Crystal record: Mg3HfAu4 (P4/mmm)

The starting structure is a calculated one from the Alexandria database (agm005952731).

Our DFT code relaxed the cell in r2SCAN, with our DFT code's soft PAW datasets, plane waves to 500 eV, Gaussian smearing of 0.1 eV. That geometry also served for the hybrid HSE06 (our DFT code). A copy was also relaxed with PBEsol (our DFT code) and the machine-learned potential PET-OMAD-S.

Computing times, on virtual CPUs of a shared AMD EPYC server
Method | k-points | One run
r2SCAN (our DFT code) | 12×12×3 | 61 s on 1 CPU
r2SCAN (VASP) | 12×12×3 | not given
PBEsol (our DFT code) | 12×12×3 | 40 s on 1 CPU
MS-PBEl (VASP) | 12×12×3 | not given
r2SCAN+SOC (our DFT code) | 12×12×3 | 81 s on 2 CPUs
HSE06 (our DFT code) | 11×11×3 | 52 s on 8 CPUs
HISS (our DFT code) | 11×11×3 | 54 s on 8 CPUs
PET-OMAD-S | n/a | under 1 s on 1 CPU
One run is the wall time to compute the 8-atom cell from scratch, at fixed geometry with those k-points, plus any analysis of its bands, orbitals and charges, which differs between methods.

HSE06 tends to make a metal's bands too wide and its moments too large, so a GGA is often nearer to measurement. The density of states is a broadened average over interpolated bands, and can be 20% or more from the value at the Fermi level itself.

data_Mg3HfAu4
_symmetry_space_group_name_H-M 'P4/mmm'
_symmetry_Int_Tables_number 123
_cell_length_a 3.257
_cell_length_b 3.257
_cell_length_c 13.571
_cell_angle_alpha 90
_cell_angle_beta 90
_cell_angle_gamma 90
loop_
_atom_site_label
_atom_site_fract_x
_atom_site_fract_y
_atom_site_fract_z
Mg1 0 0 0
Mg2 0 0 0.2422
Hf1 0 0 0.5
Au1 0.5 0.5 0.1204
Au2 0.5 0.5 0.3692

Property | Method and value
Formation energy (eV/atom) | r2SCAN gives −0.575, PBEsol gives −0.571, PET-OMAD-S gives −0.576
Volume per atom (Å³) | r2SCAN gives 17.99, PBEsol gives 17.72, PET-OMAD-S gives 17.62
Bulk modulus (GPa) | PBEsol gives 99, PET-OMAD-S gives 93
Density of states at E_F (states/eV per atom) | r2SCAN gives 0.44, HSE06 gives 0.37, PBEsol gives 0.48
Highest phonon at Γ (cm⁻¹) | PBEsol gives 268, PET-OMAD-S gives 268

It has no band gap in r2SCAN. It has none in HSE06 or HISS either.

At 0 K, PBEsol finds no imaginary vibration at the zone centre.